Relaxed structures: SrPd2Sb2

Films of SrPd2Sb2 with (100) faces were cut to different thicknesses. Each has the bulk's composition, and bare surfaces. The in-plane lattice was held at the bulk's, and all atoms relaxed.

SrPd2Sb2 (P4/nmm), relaxed in r2SCAN:
{"group": "P4/nmm", "origin": 2, "cell": {"a": 4.676, "c": 10.732}, "sites": [["Pd", "2a", 0.25, 0.75, 0], ["Pd", "2c", 0.25, 0.25, 0.3726], ["Sb", "2b", 0.25, 0.75, 0.5], ["Sb", "2c", 0.25, 0.25, 0.126], ["Sr", "2c", 0.25, 0.25, 0.7592]]}

SrPd2Sb2 (P4/nmm), relaxed in PBEsol:
{"group": "P4/nmm", "origin": 2, "cell": {"a": 4.629, "c": 10.655}, "sites": [["Pd", "2a", 0.25, 0.75, 0], ["Pd", "2c", 0.25, 0.25, 0.3715], ["Sb", "2b", 0.25, 0.75, 0.5], ["Sb", "2c", 0.25, 0.25, 0.126], ["Sr", "2c", 0.25, 0.25, 0.7592]]}

The (100) surface of SrPd2Sb2 (P4/nmm), 6.9 Å film, relaxed in r2SCAN:
15
Lattice="4.6768 0 0 0 10.7286 0 0 0 17.6285" pbc="T T F"
Sb 2.338 5.406 6.225
Sb 0 1.347 6.486
Pd 0 4.064 6.578
Sr 0 8.016 6.567
Pd 2.338 0.161 6.848
Sr 2.338 2.725 8.814
Sb 0 5.355 8.814
Pd 2.338 6.522 8.814
Sb 2.338 9.221 8.814
Pd 0 10.678 8.814
Pd 2.338 0.161 10.781
Sb 0 1.347 11.142
Pd 0 4.064 11.05
Sr 0 8.016 11.061
Sb 2.338 5.406 11.404

The (100) surface of SrPd2Sb2 (P4/nmm), 6.9 Å film, relaxed in PBEsol:
15
Lattice="4.6286 0 0 0 10.655 0 0 0 17.6285" pbc="T T F"
Sb 2.314 5.354 6.266
Sb 0 1.351 6.485
Pd 0 4.02 6.585
Sr 0 7.964 6.608
Pd 2.314 0.173 6.875
Sr 2.314 2.699 8.814
Sb 0 5.311 8.814
Pd 2.314 6.495 8.814
Sb 2.314 9.151 8.814
Pd 0 10.61 8.814
Pd 2.314 0.173 10.753
Pd 0 4.02 11.044
Sr 0 7.964 11.02
Sb 0 1.351 11.144
Sb 2.314 5.354 11.363

The (100) surface of SrPd2Sb2 (P4/nmm), 9.3 Å film, relaxed in r2SCAN:
20
Lattice="4.6768 0 0 0 10.7286 0 0 0 19.9427" pbc="T T F"
Sb 0 1.301 6.305
Sb 2.338 5.361 6.306
Pd 0 3.991 6.607
Sr 0 8.129 6.661
Pd 2.338 0.121 6.849
Pd 0 10.684 8.615
Sr 2.338 2.623 8.685
Pd 2.338 6.687 8.708
Sb 0 5.379 8.789
Sb 2.338 9.362 9.002
Sb 0 1.366 10.941
Pd 0 4.042 11.235
Sb 2.338 5.349 11.153
Pd 2.338 0.045 11.327
Sr 0 8.106 11.258
Pd 0 10.608 13.093
Sr 2.338 2.599 13.282
Pd 2.338 6.737 13.336
Sb 0 5.368 13.637
Sb 2.338 9.427 13.638

The (100) surface of SrPd2Sb2 (P4/nmm), 9.3 Å film, relaxed in PBEsol:
20
Lattice="4.6286 0 0 0 10.655 0 0 0 19.9427" pbc="T T F"
Sb 0 1.306 6.318
Sb 2.314 5.302 6.349
Pd 0 3.95 6.635
Sr 0 8.076 6.711
Pd 2.314 0.122 6.864
Pd 0 10.619 8.614
Sr 2.314 2.596 8.709
Pd 2.314 6.662 8.715
Sb 0 5.336 8.813
Sb 2.314 9.306 9.019
Sb 0 1.349 10.924
Sb 2.314 5.319 11.13
Pd 0 3.993 11.228
Sr 0 8.06 11.234
Pd 2.314 0.036 11.329
Pd 0 10.533 13.078
Sr 2.314 2.579 13.232
Pd 2.314 6.705 13.308
Sb 0 5.353 13.593
Sb 2.314 9.349 13.624

The (100) surface of SrPd2Sb2 (P4/nmm), 11.6 Å film, relaxed in r2SCAN:
25
Lattice="4.6768 0 0 0 10.7286 0 0 0 22.257" pbc="T T F"
Sb 2.338 5.347 6.232
Sb 0 1.299 6.362
Pd 0 3.996 6.559
Sr 0 8.109 6.615
Pd 2.338 0.16 6.864
Pd 2.338 6.667 8.653
Pd 0 10.699 8.717
Sr 2.338 2.649 8.755
Sb 0 5.356 8.756
Sb 2.338 9.324 8.927
Pd 2.338 0.034 11.128
Sb 0 1.365 11.128
Pd 0 4.028 11.128
Sb 2.338 5.419 11.128
Sr 0 8.073 11.128
Sb 2.338 9.324 13.33
Sr 2.338 2.649 13.502
Sb 0 5.356 13.501
Pd 0 10.699 13.54
Pd 2.338 6.667 13.604
Pd 2.338 0.16 15.393
Sr 0 8.109 15.642
Pd 0 3.996 15.698
Sb 0 1.299 15.895
Sb 2.338 5.347 16.025

The (100) surface of SrPd2Sb2 (P4/nmm), 11.6 Å film, relaxed in PBEsol:
25
Lattice="4.6286 0 0 0 10.655 0 0 0 22.257" pbc="T T F"
Sb 2.314 5.291 6.291
Sb 0 1.302 6.399
Pd 0 3.955 6.597
Sr 0 8.065 6.678
Pd 2.314 0.158 6.898
Pd 2.314 6.636 8.676
Pd 0 10.635 8.742
Sr 2.314 2.625 8.789
Sb 0 5.318 8.784
Sb 2.314 9.258 8.954
Pd 2.314 0.038 11.128
Sb 0 1.354 11.128
Pd 0 3.988 11.128
Sb 2.314 5.383 11.128
Sr 0 8.021 11.128
Sb 2.314 9.258 13.303
Sr 2.314 2.625 13.468
Sb 0 5.318 13.473
Pd 0 10.635 13.515
Pd 2.314 6.636 13.581
Pd 2.314 0.158 15.359
Sr 0 8.065 15.579
Pd 0 3.955 15.66
Sb 0 1.302 15.858
Sb 2.314 5.291 15.966

The (100) surface of SrPd2Sb2 (P4/nmm), 13.9 Å film, relaxed in r2SCAN:
30
Lattice="4.6768 0 0 0 10.7286 0 0 0 24.5712" pbc="T T F"
Sb 2.338 5.358 6.207
Sb 0 1.291 6.303
Pd 0 3.993 6.521
Sr 0 8.162 6.615
Pd 2.338 0.146 6.863
Pd 2.338 6.699 8.595
Pd 0 10.697 8.646
Sr 2.338 2.656 8.709
Sb 0 5.385 8.708
Sb 2.338 9.369 8.982
Sb 0 1.37 11.017
Pd 0 4.044 11.087
Sb 2.338 5.433 11.09
Sr 0 8.102 11.192
Pd 2.338 0.032 11.29
Pd 0 10.697 13.282
Sr 2.338 2.626 13.379
Sb 0 5.295 13.481
Pd 2.338 6.684 13.484
Sb 2.338 9.358 13.555
Sb 0 1.36 15.589
Pd 2.338 0.032 15.925
Sb 2.338 5.344 15.863
Sr 0 8.073 15.862
Pd 0 4.03 15.976
Pd 0 10.583 17.708
Sr 2.338 2.567 17.956
Pd 2.338 6.736 18.05
Sb 2.338 9.437 18.268
Sb 0 5.371 18.364

The (100) surface of SrPd2Sb2 (P4/nmm), 13.9 Å film, relaxed in PBEsol:
30
Lattice="4.6286 0 0 0 10.655 0 0 0 24.5712" pbc="T T F"
Sb 0 1.3 6.344
Sb 2.314 5.306 6.272
Pd 0 3.955 6.573
Sr 0 8.12 6.685
Pd 2.314 0.148 6.906
Pd 2.314 6.676 8.627
Pd 0 10.638 8.677
Sr 2.314 2.636 8.75
Sb 0 5.352 8.75
Sb 2.314 9.31 9.024
Sb 0 1.366 11.02
Pd 0 4.006 11.102
Sb 2.314 5.402 11.093
Sr 0 8.049 11.201
Pd 2.314 0.036 11.307
Pd 0 10.619 13.264
Sr 2.314 2.606 13.37
Sb 0 5.253 13.478
Pd 2.314 6.649 13.469
Sb 2.314 9.289 13.551
Sb 0 1.345 15.547
Sb 2.314 5.303 15.821
Sr 0 8.019 15.821
Pd 2.314 0.017 15.894
Pd 0 3.979 15.944
Pd 0 10.507 17.666
Sr 2.314 2.535 17.886
Pd 2.314 6.7 17.998
Sb 2.314 9.355 18.227
Sb 0 5.349 18.299
